Relaxed structures: SnSiGe2

One point defect at a time was put into SnSiGe2: Sn-on-Ge antisite (site 1 of 6); Ge vacancy (site 6 of 6); Sn vacancy (site 3 of 3). The perfect cell has 36 atoms. Its lattice was held, and the atoms relaxed.

SnSiGe2 (P3m1), relaxed in PBE (VASP):
{"group": "P3m1", "cell": {"a": 4.177, "c": 20.492}, "sites": [["Ge", "1a", 0, 0, 0.1223], ["Ge", "1a", 0, 0, 0.6091], ["Ge", "1b", "1/3", "2/3", 0.3025], ["Ge", "1b", "1/3", "2/3", 0.7884], ["Ge", "1c", "2/3", "1/3", 0.4561], ["Ge", "1c", "2/3", "1/3", 0.9694], ["Si", "1a", 0, 0, 0.0048], ["Si", "1a", 0, 0, 0.4914], ["Si", "1c", "2/3", "1/3", 0.3373], ["Sn", "1b", "1/3", "2/3", 0.1716], ["Sn", "1b", "1/3", "2/3", 0.6587], ["Sn", "1c", "2/3", "1/3", 0.8383]]}

A neutral Sn-on-Ge antisite (site 1 of 6) in SnSiGe2 (P3m1), 36-atom cell, relaxed in PBE (VASP):
{"group": "P31m", "cell": {"a": 7.236, "c": 20.492}, "sites": [["Ge", "1a", 0, 0, 0.5437], ["Ge", "2b", "1/3", "2/3", 0.0305], ["Ge", "2b", "1/3", "2/3", 0.5437], ["Ge", "3c", 0, 0.3324, 0.6964], ["Ge", "3c", 0, 0.3373, 0.2135], ["Ge", "3c", 0, 0.6641, 0.8758], ["Ge", "3c", 0, 0.6681, 0.3918], ["Si", "1a", 0, 0, 0.6618], ["Si", "2b", "1/3", "2/3", 0.6623], ["Si", "3c", 0, 0.6505, 0.9929], ["Si", "3c", 0, 0.6671, 0.5091], ["Sn", "1a", 0, 0, 0.0317], ["Sn", "1a", 0, 0, 0.1689], ["Sn", "2b", "1/3", "2/3", 0.162], ["Sn", "3c", 0, 0.3319, 0.8268], ["Sn", "3c", 0, 0.3354, 0.3428]]}

A neutral Ge vacancy (site 6 of 6) in SnSiGe2 (P3m1), 36-atom cell, spin-polarized, relaxed in PBE (VASP):
{"group": "P31m", "cell": {"a": 7.236, "c": 20.492}, "sites": [["Ge", "1a", 0, 0, 0.3923], ["Ge", "2b", "1/3", "2/3", 0.3914], ["Ge", "2b", "1/3", "2/3", 0.8738], ["Ge", "3c", 0, 0.3291, 0.0254], ["Ge", "3c", 0, 0.335, 0.5459], ["Ge", "3c", 0, 0.6667, 0.2097], ["Ge", "3c", 0, 0.6697, 0.7019], ["Si", "1a", 0, 0, 0.5113], ["Si", "1a", 0, 0, 0.9825], ["Si", "2b", "1/3", "2/3", 0.5101], ["Si", "2b", "1/3", "2/3", 0.9926], ["Si", "3c", 0, 0.333, 0.666], ["Sn", "3c", 0, 0.3316, 0.1583], ["Sn", "3c", 0, 0.6671, 0.3405], ["Sn", "3c", 0, 0.7274, 0.8358]]}

A neutral Sn vacancy (site 3 of 3) in SnSiGe2 (P3m1), 36-atom cell, spin-polarized, relaxed in PBE (VASP):
{"group": "P31m", "cell": {"a": 7.236, "c": 20.492}, "sites": [["Ge", "1a", 0, 0, 0.209], ["Ge", "1a", 0, 0, 0.7034], ["Ge", "2b", "1/3", "2/3", 0.2111], ["Ge", "2b", "1/3", "2/3", 0.7024], ["Ge", "3c", 0, 0.2603, 0.8694], ["Ge", "3c", 0, 0.3326, 0.3926], ["Ge", "3c", 0, 0.6649, 0.0261], ["Ge", "3c", 0, 0.6694, 0.5475], ["Si", "3c", 0, 0.3274, 0.989], ["Si", "3c", 0, 0.3326, 0.5114], ["Si", "3c", 0, 0.6669, 0.6678], ["Sn", "1a", 0, 0, 0.3402], ["Sn", "2b", "1/3", "2/3", 0.3417], ["Sn", "2b", "1/3", "2/3", 0.835], ["Sn", "3c", 0, 0.6642, 0.1588]]}
